Computed properties of SnGe4S2Te3 (I4mm)

The starting structure is that of GeTe (Fm-3m), with 2/5 of the Te replaced by S and 1/5 of the Ge replaced by Sn in one ordered arrangement.

r2SCAN: meta-GGA DFT (VASP), gave the structure
HSE06: hybrid DFT (VASP), at the r2SCAN geometry
PBEsol: plane-wave DFT (VASP), relaxed for itself
PET-OMAD-S: machine-learned potential, relaxed for itself

Computing times, on virtual CPUs of a shared AMD EPYC server
Method | k-points | One run
r2SCAN (VASP) | 8×8×8 | 3.6 min on 8 CPUs
PBEsol (VASP) | 8×8×8 | 3 min on 4 CPUs
SCAN (VASP) | 8×8×8 | 19 min on 1 CPU
HLE17 (VASP) | 8×8×8 | 14 min on 6 CPUs
HSE06 (VASP) | 4×4×4 | 21 min on 16 CPUs
PET-OMAD-S | n/a | under 1 s on 1 CPU
One run is the wall time to compute the 10-atom cell from scratch, at fixed geometry with those k-points, plus any analysis of its bands, orbitals and charges, which differs between methods. Semilocal runs correct the energies, forces and stresses of HSE06 (VASP) for a coarse k-mesh, and a single run's time leaves them out.

A machine-learned potential finds that this structure, once disturbed, distorts and gains at least 65 meV per atom. Spin-orbit coupling is left out of the properties listed below, though the crystal holds Te. The formation energy's elemental references include the S8 molecule. The HSE06 k-mesh is coarse, which can put its gap about 0.1 eV off.

Property | r2SCAN | HSE06 | PBEsol | PET-OMAD-S
Band gap (eV) | 0.11 | 0.31 | 0.00 | n/a
Formation energy (eV/atom) | −0.040 | n/a | −0.114 | −0.130
Volume per atom (Å³) | 26.20 | n/a | 24.94 | 24.67

At 0 K, PET-OMAD-S finds it unstable, with imaginary vibration at the zone centre (down to 129i cm⁻¹).

The crystal is tetragonal (I4mm). Its primitive cell in POSCAR format:
SnGe4S2Te3
1.0
0 -4.1697 0
-4.1697 0 0
2.0849 -2.0849 -15.0707
S Ge Sn Te
2 4 1 3
Direct
0.2947 0.7053 0.4107
0.7089 0.2911 0.5823
0.9999 0.0001 0.0002
0.7862 0.2138 0.4275
0.203 0.797 0.5939
0.5985 0.4015 0.803
0.3828 0.6172 0.2343
0.9088 0.0912 0.1824
0.1094 0.8906 0.7812
0.5078 0.4922 0.9845

Sn has 1 S at 2.66 and 4 Te at 3.05 Å.